Relaxed structures: AgCu5Sn2

In AgCu5Sn2, one Ag atom in 4 was replaced by Li or In. All runs used one cell of 32 atoms, in which the atoms and the lattice relaxed.

AgCu5Sn2 (Pmm2), relaxed in r2SCAN:
{"group": "Pmm2", "cell": {"a": 4.32, "b": 5.751, "c": 4.801}, "sites": [["Ag", "1b", 0, 0.5, 0.7], ["Cu", "1c", 0.5, 0, 0.3179], ["Cu", "2g", 0, 0.2284, 0.162], ["Cu", "2h", 0.5, 0.2271, 0.8488], ["Sn", "1a", 0, 0, 0.6577], ["Sn", "1d", 0.5, 0.5, 0.3028]]}

AgCu5Sn2 (Pmm2), relaxed in PBEsol:
{"group": "Pmm2", "cell": {"a": 4.306, "b": 5.684, "c": 4.774}, "sites": [["Ag", "1b", 0, 0.5, 0.6991], ["Cu", "1c", 0.5, 0, 0.3149], ["Cu", "2g", 0, 0.2308, 0.162], ["Cu", "2h", 0.5, 0.2306, 0.8476], ["Sn", "1a", 0, 0, 0.6574], ["Sn", "1d", 0.5, 0.5, 0.3096]]}

Li substituting for Ag in AgCu5Sn2 (Pmm2), 1 in 4, relaxed in r2SCAN:
{"group": "Imm2", "cell": {"a": 8.654, "b": 11.465, "c": 9.537}, "sites": [["Ag", "2a", 0, 0, 0.3444], ["Ag", "2b", 0, 0.5, 0.355], ["Ag", "2b", 0, 0.5, 0.8387], ["Cu", "4d", 0, 0.1317, 0.581], ["Cu", "4d", 0, 0.1439, 0.0788], ["Cu", "4d", 0, 0.3615, 0.5831], ["Cu", "4d", 0, 0.376, 0.0818], ["Cu", "8e", 0.249, 0.3705, 0.923], ["Cu", "8e", 0.2497, 0.1403, 0.9228], ["Cu", "8e", 0.2498, 0.2454, 0.6581], ["Li", "2a", 0, 0, 0.8646], ["Sn", "4c", 0.2442, 0, 0.6619], ["Sn", "4c", 0.2454, 0, 0.144], ["Sn", "4d", 0, 0.2488, 0.3294], ["Sn", "4d", 0, 0.2489, 0.8307]]}

Li substituting for Ag in AgCu5Sn2 (Pmm2), 1 in 4, relaxed in PBEsol:
{"group": "Imm2", "cell": {"a": 8.621, "b": 11.328, "c": 9.496}, "sites": [["Ag", "2a", 0, 0, 0.3443], ["Ag", "2b", 0, 0.5, 0.3543], ["Ag", "2b", 0, 0.5, 0.8394], ["Cu", "4d", 0, 0.1308, 0.5807], ["Cu", "4d", 0, 0.1414, 0.0787], ["Cu", "4d", 0, 0.3625, 0.583], ["Cu", "4d", 0, 0.3761, 0.0818], ["Cu", "8e", 0.249, 0.3712, 0.9229], ["Cu", "8e", 0.2495, 0.1375, 0.9221], ["Cu", "8e", 0.2498, 0.2464, 0.6567], ["Li", "2a", 0, 0, 0.863], ["Sn", "4c", 0.2443, 0, 0.6644], ["Sn", "4c", 0.2462, 0, 0.148], ["Sn", "4d", 0, 0.2483, 0.8306], ["Sn", "4d", 0, 0.249, 0.3289]]}

In substituting for Ag in AgCu5Sn2 (Pmm2), 1 in 4, relaxed in r2SCAN:
{"group": "Imm2", "cell": {"a": 8.559, "b": 11.665, "c": 9.733}, "sites": [["Ag", "2a", 0, 0, 0.3454], ["Ag", "2a", 0, 0, 0.8527], ["Ag", "2b", 0, 0.5, 0.3556], ["Cu", "4d", 0, 0.1297, 0.5779], ["Cu", "4d", 0, 0.1349, 0.0805], ["Cu", "4d", 0, 0.3557, 0.0822], ["Cu", "4d", 0, 0.3562, 0.5779], ["Cu", "8e", 0.2481, 0.3612, 0.4243], ["Cu", "8e", 0.2493, 0.3607, 0.9288], ["Cu", "8e", 0.2497, 0.2511, 0.6583], ["In", "2b", 0, 0.5, 0.8637], ["Sn", "4c", 0.247, 0.5, 0.1542], ["Sn", "4c", 0.2487, 0.5, 0.643], ["Sn", "4d", 0, 0.2425, 0.825], ["Sn", "4d", 0, 0.2472, 0.3279]]}

In substituting for Ag in AgCu5Sn2 (Pmm2), 1 in 4, relaxed in PBEsol:
{"group": "Imm2", "cell": {"a": 8.539, "b": 11.529, "c": 9.668}, "sites": [["Ag", "2a", 0, 0, 0.3471], ["Ag", "2a", 0, 0, 0.8526], ["Ag", "2b", 0, 0.5, 0.3527], ["Cu", "4d", 0, 0.131, 0.5778], ["Cu", "4d", 0, 0.1348, 0.0801], ["Cu", "4d", 0, 0.3572, 0.083], ["Cu", "4d", 0, 0.3607, 0.5787], ["Cu", "8e", 0.2482, 0.3637, 0.4234], ["Cu", "8e", 0.2494, 0.2518, 0.6571], ["Cu", "8e", 0.2496, 0.3617, 0.9274], ["In", "2b", 0, 0.5, 0.8639], ["Sn", "4c", 0.2483, 0.5, 0.1565], ["Sn", "4c", 0.2489, 0, 0.1473], ["Sn", "4d", 0, 0.2426, 0.8246], ["Sn", "4d", 0, 0.2481, 0.3281]]}
